Relaxed structures: RuAl2

Films of RuAl2 with (010) faces were cut to different thicknesses. Each has the bulk's composition, and bare surfaces. The in-plane lattice was held at the bulk's, and all atoms relaxed.

The (010) surface of RuAl2 (Fddd), 6.0 Å film, relaxed in r2SCAN:
9
Lattice="4.9823 0.0007 0 -2.2237 4.1481 0 0 0 18.2553" pbc="T T F"
Al 0 0 6.576
Ru 2.491 0 7.237
Al -1.112 2.074 7.772
Al 1.379 2.074 8.414
Ru 0 0 9.128
Al 2.491 0 9.841
Al -1.112 2.074 10.484
Ru 1.379 2.074 11.018
Al 0 0 11.679

The (010) surface of RuAl2 (Fddd), 6.0 Å film, relaxed in PBEsol:
9
Lattice="4.9752 -0.0001 0 -2.2212 4.1436 0 0 0 18.2553" pbc="T T F"
Al 0 0 6.569
Ru 2.488 0 7.258
Al -1.111 2.072 7.759
Al 1.377 2.072 8.408
Ru 0 0 9.128
Al 2.488 0 9.847
Al -1.111 2.072 10.496
Ru 1.377 2.072 10.997
Al 0 0 11.686

The (010) surface of RuAl2 (Fddd), 8.0 Å film, relaxed in r2SCAN:
12
Lattice="4.9823 0.0007 0 -2.2237 4.1481 0 0 0 20.252" pbc="T T F"
Al 0 0 6.612
Ru 2.491 0 7.2
Al -1.112 2.074 7.85
Al 1.379 2.074 8.337
Ru 0 0 9.19
Al 2.491 0 9.695
Al -1.112 2.074 10.557
Ru 1.379 2.074 11.062
Al 0 0 11.915
Al 2.491 0 12.402
Ru -1.112 2.074 13.052
Al 1.379 2.074 13.64

The (010) surface of RuAl2 (Fddd), 8.0 Å film, relaxed in PBEsol:
12
Lattice="4.9752 -0.0001 0 -2.2212 4.1436 0 0 0 20.252" pbc="T T F"
Al 0 0 6.608
Ru 2.488 0 7.213
Al -1.111 2.072 7.839
Al 1.377 2.072 8.338
Ru 0 0 9.197
Al 2.488 0 9.702
Al -1.111 2.072 10.55
Ru 1.377 2.072 11.055
Al 0 0 11.914
Al 2.488 0 12.413
Ru -1.111 2.072 13.039
Al 1.377 2.072 13.644

The (010) surface of RuAl2 (Fddd), 10.0 Å film, relaxed in r2SCAN:
15
Lattice="4.9823 0.0007 0 -2.2237 4.1481 0 0 0 22.2487" pbc="T T F"
Al 0 0 6.584
Ru 2.491 0 7.201
Al -1.112 2.074 7.823
Al 1.379 2.074 8.365
Ru 0 0 9.164
Al 2.491 0 9.745
Al -1.112 2.074 10.523
Ru 1.379 2.074 11.124
Al 0 0 11.726
Al 2.491 0 12.504
Ru -1.112 2.074 13.085
Al 1.379 2.074 13.883
Al 0 0 14.426
Ru 2.491 0 15.047
Al -1.112 2.074 15.665

The (010) surface of RuAl2 (Fddd), 10.0 Å film, relaxed in PBEsol:
15
Lattice="4.9752 -0.0001 0 -2.2212 4.1436 0 0 0 22.2487" pbc="T T F"
Al 0 0 6.579
Ru 2.488 0 7.214
Al -1.111 2.072 7.814
Al 1.377 2.072 8.365
Ru 0 0 9.168
Al 2.488 0 9.747
Al -1.111 2.072 10.519
Ru 1.377 2.072 11.124
Al 0 0 11.73
Al 2.488 0 12.502
Ru -1.111 2.072 13.081
Al 1.377 2.072 13.883
Al 0 0 14.434
Ru 2.488 0 15.035
Al -1.111 2.072 15.67

The (010) surface of RuAl2 (Fddd), 12.0 Å film, relaxed in r2SCAN:
18
Lattice="4.9823 0.0007 0 -2.2237 4.1481 0 0 0 24.2455" pbc="T T F"
Al 0 0 6.59
Ru 2.491 0 7.199
Al -1.112 2.074 7.839
Al 1.379 2.074 8.353
Ru 0 0 9.172
Al 2.491 0 9.729
Al -1.112 2.074 10.542
Ru 1.379 2.074 11.113
Al 0 0 11.78
Al 2.491 0 12.466
Ru -1.112 2.074 13.133
Al 1.379 2.074 13.704
Al 0 0 14.517
Ru 2.491 0 15.073
Al -1.112 2.074 15.893
Al 1.379 2.074 16.407
Ru 0 0 17.046
Al 2.491 0 17.655

The (010) surface of RuAl2 (Fddd), 12.0 Å film, relaxed in PBEsol:
18
Lattice="4.9752 -0.0001 0 -2.2212 4.1436 0 0 0 24.2455" pbc="T T F"
Al 0 0 6.588
Ru 2.488 0 7.211
Al -1.111 2.072 7.831
Al 1.377 2.072 8.352
Ru 0 0 9.178
Al 2.488 0 9.732
Al -1.111 2.072 10.539
Ru 1.377 2.072 11.112
Al 0 0 11.778
Al 2.488 0 12.468
Ru -1.111 2.072 13.133
Al 1.377 2.072 13.706
Al 0 0 14.513
Ru 2.488 0 15.068
Al -1.111 2.072 15.894
Al 1.377 2.072 16.415
Ru 0 0 17.035
Al 2.488 0 17.658
